Ba2SrIn (I-4)

The starting structure is a calculated one from the Alexandria database (agm005600599).

How was it computed?
We optimised the atoms and lattice with plane-wave PBEsol in our DFT code, keeping the symmetry. We then ran the hybrid HSE06 (our DFT code) and r2SCAN (VASP) on the result. For comparison we relaxed it with the machine-learned potential PET-OMat-S.

Computing times, on virtual CPUs of a shared AMD EPYC server
Method | k-points | One run
PBEsol (our DFT code) | 5×5×5 | 90 s on 2 CPUs
MS-B86bl (VASP) | 5×5×5 | not given
r2SCAN (VASP) | 5×5×5 | not given
HSE06 (our DFT code) | 5×5×5 | 88 s on 16 CPUs
PET-OMat-S | n/a | under 1 s on 1 CPU
One run is the wall time to compute the 16-atom cell from scratch, at fixed geometry with those k-points, plus any analysis of its bands, orbitals and charges, which differs between methods.

HSE06 tends to make a metal's bands too wide and its moments too large, so a GGA is often nearer to measurement. The density of states is a broadened average over interpolated bands, and can be 20% or more from the value at the Fermi level itself.

Where are the atoms?
The crystal is tetragonal (I-4). Its primitive cell in extended XYZ format, in Å:
16
Lattice="-7.0335 7.0335 3.6759 7.0335 -7.0335 3.6759 7.0335 7.0335 -3.6759" pbc="T T T"
Sr 3.146 9.351 -0.159
Sr 4.716 3.146 0.159
Sr 3.888 -2.317 3.517
Sr 2.317 3.888 3.835
In 2.898 0.783 1.985
In -0.783 2.898 5.367
In 4.135 6.25 -1.691
In 7.817 4.136 1.691
Ba 1.91 0.461 5.689
Ba -0.461 1.91 1.663
Ba 5.124 6.572 2.013
Ba 7.495 5.124 -2.013
Ba 8.764 1.194 0.027
Ba 5.84 1.731 3.649
Ba -1.731 5.84 3.703
Ba 1.194 5.303 -0.027

What does the calculation predict?
Property | Method and value
Formation energy (eV/atom) | PBEsol gives −0.217, PET-OMat-S gives −0.214
Volume per atom (Å³) | PBEsol gives 45.46, PET-OMat-S gives 49.01
Bulk modulus (GPa) | PBEsol gives 15, PET-OMat-S gives 14
Density of states within 0.4 eV of E_F (states/eV per atom) | PBEsol gives 1.35, HSE06 gives 0.97, r2SCAN gives 1.17
Shear modulus (GPa) | PBEsol gives 4, PET-OMat-S gives 4
Highest phonon at Γ (cm⁻¹) | PBEsol gives 96, PET-OMat-S gives 93

It has no band gap in PBEsol. It has none in HSE06 either.

What is known of its stability?
At 0 K, PBEsol finds no imaginary vibration at the zone centre.